Orthorhombic Sr2Au from first principles

This crystal was modelled from Ba2Au (Cmce) by replacing Ba by Sr.

The geometry is from r2SCAN (our DFT code, 500 eV cutoff) under symmetry constraints. Values from the hybrid HSE06 (our DFT code), PBEsol (our DFT code) and the machine-learned potential PET-MAD-S 1.6 follow a separate relaxation.

Computing times, on virtual CPUs of a shared AMD EPYC server
Method | k-points | One run
r2SCAN (our DFT code) | 10×10×3 | 73 s on 1 CPU
r2SCAN (GPAW) | 10×10×3 | not given
PBEsol (our DFT code) | 10×10×3 | 46 s on 1 CPU
v2-sregTM (VASP) | 10×10×3 | not given
TPSS (VASP) | 10×10×3 | not given
HSE06 (our DFT code) | 8×8×3 | 39 s on 6 CPUs
PET-MAD-S 1.6 | n/a | under 1 s on 1 CPU
One run is the wall time to compute the 6-atom cell from scratch, at fixed geometry with those k-points, plus any analysis of its bands, orbitals and charges, which differs between methods.

A machine-learned potential finds that this structure, once disturbed, distorts and gains at least 7 meV per atom. HSE06 tends to make a metal's bands too wide and its moments too large, so a GGA is often nearer to measurement. The density of states is a broadened average over interpolated bands, and can be 20% or more from the value at the Fermi level itself.

data_Sr2Au
_symmetry_space_group_name_H-M 'Cmce'
_symmetry_Int_Tables_number 64
_cell_length_a 4.579
_cell_length_b 7.665
_cell_length_c 14.516
_cell_angle_alpha 90
_cell_angle_beta 90
_cell_angle_gamma 90
loop_
_atom_site_label
_atom_site_fract_x
_atom_site_fract_y
_atom_site_fract_z
Sr1 0 0.3371 0.1184
Au1 0 0 0

At 0 K, r2SCAN finds a vibration that is very soft or unstable, though local-orbital AM05 in the program SIESTA finds no imaginary vibration at the zone centre.

Property | Method and value
Formation energy (eV/atom) | r2SCAN gives −0.547, HSE06 gives −0.469, PBEsol gives −0.468, PET-MAD-S 1.6 gives −0.524
Volume per atom (Å³) | r2SCAN gives 42.46, HSE06 gives 43.53, PBEsol gives 40.60, PET-MAD-S 1.6 gives 41.21
Density of states at E_F (states/eV per atom) | r2SCAN gives 0.79, HSE06 gives 0.72, PBEsol gives 0.79
Highest phonon at Γ (cm⁻¹) | r2SCAN gives 108, HSE06 gives 101, PBEsol gives 111, PET-MAD-S 1.6 gives 113

It has no band gap in r2SCAN. It has none in HSE06 either.